Relaxed structures: CrWB8

Hydrostatic pressure was applied to CrWB8. The atoms and the lattice relaxed at each pressure.

CrWB8 (Pmn21), relaxed in r2SCAN (VASP):
{"group": "Pmn2_1", "cell": {"a": 2.924, "b": 11.243, "c": 4.866}, "sites": [["B", "2a", 0, 0.2851, 0.8014], ["B", "2a", 0, 0.2933, 0.1783], ["B", "2a", 0, 0.4457, 0.8221], ["B", "2a", 0, 0.4535, 0.1965], ["B", "2a", 0, 0.7993, 0.7889], ["B", "2a", 0, 0.8078, 0.1872], ["B", "2a", 0, 0.9518, 0.8154], ["B", "2a", 0, 0.9605, 0.2103], ["Cr", "2a", 0, 0.1212, 0.0002], ["W", "2a", 0, 0.6285, 0.9999]]}

CrWB8 (Pmn21), relaxed in PBEsol (VASP):
{"group": "Pmn2_1", "cell": {"a": 2.904, "b": 11.244, "c": 4.844}, "sites": [["B", "2a", 0, 0.2857, 0.8037], ["B", "2a", 0, 0.2924, 0.1799], ["B", "2a", 0, 0.4464, 0.8204], ["B", "2a", 0, 0.4528, 0.1947], ["B", "2a", 0, 0.8002, 0.7907], ["B", "2a", 0, 0.8071, 0.1898], ["B", "2a", 0, 0.9527, 0.8129], ["B", "2a", 0, 0.9597, 0.2078], ["Cr", "2a", 0, 0.1212, 0.0002], ["W", "2a", 0, 0.6286, 0.9999]]}

CrWB8 (Pmn21), at 4 GPa, relaxed in r2SCAN (VASP):
{"group": "Pmn2_1", "cell": {"a": 2.908, "b": 11.199, "c": 4.835}, "sites": [["B", "2a", 0, 0.2824, 0.795], ["B", "2a", 0, 0.2964, 0.1708], ["B", "2a", 0, 0.4426, 0.8292], ["B", "2a", 0, 0.456, 0.2025], ["B", "2a", 0, 0.7969, 0.7814], ["B", "2a", 0, 0.8111, 0.1784], ["B", "2a", 0, 0.9486, 0.8245], ["B", "2a", 0, 0.9631, 0.218], ["Cr", "2a", 0, 0.1212, 0.0003], ["W", "2a", 0, 0.6285, 0.9998]]}

CrWB8 (Pmn21), at 4 GPa, relaxed in PBEsol (VASP):
{"group": "Pmn2_1", "cell": {"a": 2.888, "b": 11.198, "c": 4.814}, "sites": [["B", "2a", 0, 0.2825, 0.796], ["B", "2a", 0, 0.2959, 0.1712], ["B", "2a", 0, 0.4428, 0.8287], ["B", "2a", 0, 0.4558, 0.2018], ["B", "2a", 0, 0.7973, 0.7817], ["B", "2a", 0, 0.8109, 0.1796], ["B", "2a", 0, 0.949, 0.8237], ["B", "2a", 0, 0.9629, 0.2172], ["Cr", "2a", 0, 0.1211, 0.0003], ["W", "2a", 0, 0.6286, 0.9999]]}

CrWB8 (Pmn21), at 8 GPa, relaxed in r2SCAN (VASP):
{"group": "Pmn2_1", "cell": {"a": 2.893, "b": 11.16, "c": 4.809}, "sites": [["B", "2a", 0, 0.2812, 0.7922], ["B", "2a", 0, 0.2978, 0.1672], ["B", "2a", 0, 0.4411, 0.8328], ["B", "2a", 0, 0.4571, 0.2053], ["B", "2a", 0, 0.7959, 0.7781], ["B", "2a", 0, 0.8126, 0.1744], ["B", "2a", 0, 0.9471, 0.8286], ["B", "2a", 0, 0.9642, 0.2212], ["Cr", "2a", 0, 0.1211, 0.0003], ["W", "2a", 0, 0.6286, 0.9999]]}

CrWB8 (Pmn21), at 8 GPa, relaxed in PBEsol (VASP):
{"group": "Pmn2_1", "cell": {"a": 2.873, "b": 11.16, "c": 4.787}, "sites": [["B", "2a", 0, 0.281, 0.7926], ["B", "2a", 0, 0.2976, 0.167], ["B", "2a", 0, 0.4411, 0.8328], ["B", "2a", 0, 0.4571, 0.2052], ["B", "2a", 0, 0.7961, 0.7777], ["B", "2a", 0, 0.8126, 0.1748], ["B", "2a", 0, 0.9473, 0.8286], ["B", "2a", 0, 0.9642, 0.221], ["Cr", "2a", 0, 0.121, 0.0003], ["W", "2a", 0, 0.6287, 0.9999]]}

CrWB8 (Pmn21), at 12 GPa, relaxed in r2SCAN (VASP):
{"group": "Pmn2_1", "cell": {"a": 2.878, "b": 11.126, "c": 4.785}, "sites": [["B", "2a", 0, 0.2803, 0.7903], ["B", "2a", 0, 0.2989, 0.1646], ["B", "2a", 0, 0.44, 0.8355], ["B", "2a", 0, 0.4579, 0.2073], ["B", "2a", 0, 0.7952, 0.7758], ["B", "2a", 0, 0.8137, 0.1715], ["B", "2a", 0, 0.946, 0.8314], ["B", "2a", 0, 0.965, 0.2233], ["Cr", "2a", 0, 0.1211, 0.0003], ["W", "2a", 0, 0.6286, 0]]}

CrWB8 (Pmn21), at 12 GPa, relaxed in PBEsol (VASP):
{"group": "Pmn2_1", "cell": {"a": 2.859, "b": 11.124, "c": 4.764}, "sites": [["B", "2a", 0, 0.28, 0.7905], ["B", "2a", 0, 0.2988, 0.1641], ["B", "2a", 0, 0.4399, 0.8358], ["B", "2a", 0, 0.458, 0.2075], ["B", "2a", 0, 0.7953, 0.7751], ["B", "2a", 0, 0.8138, 0.1717], ["B", "2a", 0, 0.9462, 0.8316], ["B", "2a", 0, 0.965, 0.2234], ["Cr", "2a", 0, 0.121, 0.0003], ["W", "2a", 0, 0.6287, 0]]}
